Relaxed structures: MgGeNSb

One point defect at a time was put into MgGeNSb: Ge vacancy; N interstitial; Ge interstitial. The perfect cell has 36 atoms. Its lattice was held, and the atoms relaxed.

A neutral Ge vacancy in MgGeNSb (P3m1), 36-atom cell, relaxed in PBEsol (doubtful: the result may have an error that comes from the set-up or the analysis):
{"group": "R3m", "cell": {"a": 11.367, "c": 19.759}, "sites": [["Ge", "3a", 0, 0, 0.5273], ["Ge", "3a", 0, 0, 0.8656], ["Ge", "18c", 0.0014, 0.329, 0.1967], ["Mg", "9b", 0.1042, 0.2084, 0.3042], ["Mg", "9b", 0.1082, 0.5541, 0.6441], ["Mg", "9b", 0.1107, 0.5554, 0.3055], ["N", "3a", 0, 0, 0.3033], ["N", "3a", 0, 0, 0.62], ["N", "3a", 0, 0, 0.9576], ["N", "18c", 0, 0.3327, 0.9555], ["Sb", "9b", 0.0914, 0.1828, 0.1303], ["Sb", "9b", 0.11, 0.555, 0.1229], ["Sb", "9b", 0.1106, 0.2212, 0.7919]]}

A neutral N interstitial in MgGeNSb (P3m1), 36-atom cell, relaxed in PBEsol:
37
Lattice="5.6834 -3.2813 6.5863 0 -6.5626 -6.5863 5.6834 3.2813 -6.5863" pbc="T T T"
N 4.279 -1.958 -9.202
Ge 5.792 -3.055 -9.024
Mg 9.533 -5.501 -7.271
Mg 1.909 -5.514 -7.165
N 5.897 -3.324 -7.235
Mg 5.8 -5.473 -7.081
Mg 3.761 -2.263 -7.143
Mg 7.731 -2.19 -6.98
Mg 5.815 1.145 -6.975
Sb 9.114 -5.696 -4.457
Sb 5.524 -5.547 -4.131
Sb 1.846 -5.391 -4.121
Sb 7.862 -2.576 -4.056
Sb 3.989 -2.132 -4.114
Sb 5.561 1.423 -4.048
Ge 7.405 -6.715 -2.791
Ge 3.669 -6.65 -2.756
Ge 5.792 -3.366 -2.713
Ge 2.093 -3.229 -2.677
Ge 7.431 -0.153 -2.742
Ge 3.822 0.046 -2.713
Ge 9.785 -3.379 -2.428
N 7.552 -6.634 -0.96
N 3.829 -6.597 -0.931
N 5.776 -3.32 -0.878
N 3.853 0.01 -0.878
N 7.627 -0.032 -0.905
N 2.022 -3.268 -0.843
Mg 5.697 -5.524 -0.579
N 9.599 -3.156 -0.641
Mg 3.922 -2.171 -0.501
Mg 7.683 -2.174 -0.492
Sb 5.784 -5.634 2.466
Sb 7.495 -2.361 2.454
Sb 3.685 -2.312 2.478
Ge 5.614 -3.423 3.828
N 5.734 -3.316 5.654

A neutral Ge interstitial in MgGeNSb (P3m1), 36-atom cell, relaxed in PBEsol:
37
Lattice="5.6834 -3.2813 6.5863 0 -6.5626 -6.5863 5.6834 3.2813 -6.5863" pbc="T T T"
Ge 5.715 -3.455 -8.548
N 5.76 -2.073 -7.257
Mg 5.681 -5.927 -7.207
Ge 6.197 -0.238 -7.248
Mg 1.822 -5.527 -7.107
Mg 9.445 -5.368 -7.144
Mg 7.986 -2.338 -7.084
Mg 3.546 -2.004 -7.064
Sb 5.699 0.843 -4.38
Sb 5.772 -5.535 -4.271
Sb 7.645 -2.271 -4.216
Sb 3.789 -2.22 -4.239
Sb 1.651 -6.084 -4.077
Sb 9.748 -5.826 -3.957
Ge 2.147 -3.744 -2.981
Ge 3.894 -6.698 -2.907
Ge 5.683 -3.348 -2.917
Ge 7.609 -6.649 -2.76
Ge 3.78 -0.052 -2.796
Ge 7.647 -0.061 -2.82
Ge 9.354 -3.482 -2.742
N 3.964 -6.668 -1.058
N 2.371 -3.656 -1.113
N 5.609 -3.386 -1.078
N 7.664 -0.133 -0.953
N 7.56 -6.627 -0.916
N 9.023 -3.253 -0.935
N 3.731 -0.145 -0.95
Mg 3.844 -2.287 -0.666
Mg 5.719 -5.53 -0.586
Mg 7.28 -2.265 -0.615
Mg 10.203 -1.618 -0.361
Sb 3.918 -2.383 2.348
Sb 7.516 -2.288 2.448
Sb 5.759 -5.755 2.646
Ge 5.702 -3.47 3.87
N 5.535 -3.168 5.675
